Relaxed structures: CaRhAl11

One point defect at a time was put into CaRhAl11: Al vacancy (next to 8 Al and 2 Rh); Al vacancy (next to 12 Al, 1 Ca and 1 Rh); Al interstitial. The perfect cell has 26 atoms. Its lattice was held, and the atoms relaxed.

A neutral Al vacancy (next to 8 Al and 2 Rh) in CaRhAl11 (P-1), 26-atom cell, relaxed in r2SCAN:
25
Lattice="-2.5776 -6.3547 0.03 -2.7752 0 -6.6842 7.7327 -6.3547 -0.0899" pbc="T T T"
Ca -0.161 -6.38 -6.658
Al 1.11 -3.281 -6.704
Al -2.738 -7.739 -5.194
Al -2.76 -4.934 -5.179
Al 2.459 -7.731 -5.059
Al 2.492 -5.019 -5.051
Al 5.046 -8.482 -4.389
Al 2.454 -10.545 -4.337
Al -0.104 -8.607 -4.273
Al -0.082 -4.141 -4.296
Rh -3.898 -6.342 -3.356
Al -1.388 -6.355 -3.342
Rh 1.122 -6.367 -3.328
Al 2.503 -8.519 -2.437
Al 2.489 -4.227 -2.415
Al -2.671 -4.103 -2.411
Al -0.116 -2.214 -2.419
Al 5.043 -7.69 -1.753
Al 5.076 -4.979 -1.745
Al -0.016 -7.776 -1.505
Al -0.037 -4.971 -1.49
Ca 5.118 -12.684 -0.116
Al 6.425 -9.428 -0.1
Al 3.866 -9.532 -0.045
Al 1.289 -3.177 -0.015

A neutral Al vacancy (next to 8 Al and 2 Rh) in CaRhAl11 (P-1), 26-atom cell, relaxed in PBEsol:
25
Lattice="-2.5799 -6.3481 0.0295 -2.7788 -0.0001 -6.698 7.7393 -6.3479 -0.0887" pbc="T T T"
Ca -0.162 -6.373 -6.663
Al 1.109 -3.273 -6.717
Al -2.75 -7.713 -5.219
Al -2.77 -4.927 -5.192
Al 2.454 -7.719 -5.088
Al 2.489 -5.034 -5.085
Al 5.035 -8.433 -4.384
Al 2.436 -10.566 -4.332
Al -0.104 -8.599 -4.279
Al -0.077 -4.141 -4.303
Rh -3.898 -6.331 -3.358
Rh 1.119 -6.365 -3.34
Al -1.39 -6.348 -3.349
Al 2.524 -8.478 -2.455
Al 2.505 -4.263 -2.432
Al -2.675 -4.097 -2.419
Al -0.123 -2.207 -2.424
Al 5.052 -7.662 -1.731
Al 5.086 -4.977 -1.729
Al -0.009 -7.769 -1.506
Al -0.03 -4.983 -1.479
Ca 5.122 -12.671 -0.123
Al 6.431 -9.423 -0.099
Al 3.87 -9.522 -0.044
Al 1.29 -3.174 -0.015

A neutral Al vacancy (next to 12 Al, 1 Ca and 1 Rh) in CaRhAl11 (P-1), 26-atom cell, relaxed in r2SCAN:
25
Lattice="-2.5776 -6.3547 0.03 -2.7752 0 -6.6842 7.7327 -6.3547 -0.0899" pbc="T T T"
Ca 2.384 -12.687 -6.712
Al 1.09 -9.543 -6.692
Al 3.653 -9.535 -6.727
Al -1.498 -3.203 -6.671
Al 2.351 -4.994 -5.273
Al -2.756 -7.744 -5.156
Al 2.411 -7.722 -5.248
Al -2.845 -4.935 -5.051
Al -0.096 -8.599 -4.327
Al 5.047 -8.569 -4.319
Al -0.114 -4.146 -4.304
Al 3.854 -6.264 -3.522
Al -1.364 -6.379 -3.35
Rh 1.191 -6.379 -3.371
Rh -1.32 -0.109 -3.249
Al 2.556 -8.566 -2.487
Al 2.456 -4.141 -2.468
Al -2.665 -4.141 -2.364
Al -0.091 -2.236 -2.367
Al 5.139 -4.884 -1.716
Al -0.013 -7.754 -1.515
Al 5.107 -7.699 -1.54
Al -0.026 -4.971 -1.528
Al 3.858 -3.181 -0.076
Ca 2.547 -6.345 -0.049

A neutral Al vacancy (next to 12 Al, 1 Ca and 1 Rh) in CaRhAl11 (P-1), 26-atom cell, relaxed in PBEsol:
25
Lattice="-2.5799 -6.3481 0.0295 -2.7788 -0.0001 -6.698 7.7393 -6.3479 -0.0887" pbc="T T T"
Ca 2.38 -12.68 -6.733
Al 1.091 -9.539 -6.696
Al 3.652 -9.525 -6.743
Al -1.502 -3.21 -6.674
Al 2.414 -7.72 -5.25
Al 2.34 -5.009 -5.31
Al -2.767 -7.726 -5.178
Al -2.883 -4.928 -5.051
Al -0.082 -8.591 -4.332
Al 5.046 -8.556 -4.32
Al -0.106 -4.147 -4.309
Al 3.88 -6.226 -3.565
Al -1.36 -6.374 -3.369
Rh 1.198 -6.37 -3.375
Rh -1.318 -0.113 -3.251
Al 2.563 -8.541 -2.499
Al 2.458 -4.149 -2.472
Al -2.665 -4.146 -2.363
Al -0.097 -2.231 -2.368
Al 5.146 -4.874 -1.722
Al -0.013 -7.742 -1.51
Al 5.105 -7.67 -1.526
Al -0.024 -4.981 -1.518
Al 1.281 -9.524 -0.048
Ca 2.544 -6.342 -0.043

A neutral Al interstitial in CaRhAl11 (P-1), 26-atom cell, relaxed in r2SCAN:
27
Lattice="-2.5776 -6.3547 0.03 -2.7752 0 -6.6842 7.7327 -6.3547 -0.0899" pbc="T T T"
Al 1.043 -9.587 -6.681
Al -1.502 -9.474 -6.576
Ca -0.268 -6.228 -6.494
Al -1.483 -3.21 -6.402
Al -2.908 -5.01 -5.256
Al 2.226 -7.695 -5.231
Al 2.354 -4.956 -5.182
Al -2.795 -7.677 -5.056
Al 4.469 -8.756 -4.656
Al 2.29 -10.447 -4.346
Al -0.119 -8.541 -4.216
Al -0.066 -4.096 -4.189
Rh 3.66 -12.456 -3.458
Al 3.757 -6.436 -3.457
Rh 1.167 -6.312 -3.338
Al -1.458 -6.337 -3.202
Al -1.438 -2.144 -2.876
Al 4.818 -10.493 -2.471
Al 2.431 -8.51 -2.364
Al 2.604 -4.232 -2.425
Al 0.82 -2.461 -2.13
Al 5.008 -4.868 -1.577
Al 0.026 -4.937 -1.461
Al 0.164 -7.511 -1.231
Al 4.799 -7.442 -1.226
Al -1.358 -3.093 -0.287
Ca 7.64 -6.405 -0.178

A neutral Al interstitial in CaRhAl11 (P-1), 26-atom cell, relaxed in PBEsol:
27
Lattice="-2.5799 -6.3481 0.0295 -2.7788 -0.0001 -6.698 7.7393 -6.3479 -0.0887" pbc="T T T"
Al 1.06 -9.605 -6.688
Al -1.485 -9.459 -6.565
Ca -0.285 -6.226 -6.477
Al -1.462 -3.228 -6.452
Al -2.922 -5.01 -5.313
Al 2.23 -7.709 -5.211
Al 2.345 -4.978 -5.195
Al -2.835 -7.674 -5.068
Al 4.523 -8.735 -4.706
Al 2.292 -10.428 -4.357
Al -0.122 -8.535 -4.215
Al -0.097 -4.097 -4.192
Rh 3.667 -12.409 -3.505
Al 3.78 -6.444 -3.459
Rh 1.175 -6.319 -3.334
Al -1.463 -6.334 -3.222
Al -1.475 -2.081 -2.841
Al 4.851 -10.488 -2.489
Al 2.592 -4.253 -2.417
Al 2.439 -8.486 -2.343
Al 0.806 -2.455 -2.151
Al 5.021 -4.846 -1.598
Al 0.026 -4.947 -1.466
Al 0.164 -7.509 -1.218
Al 4.776 -7.397 -1.155
Al -1.351 -3.077 -0.308
Ca 7.641 -6.396 -0.206
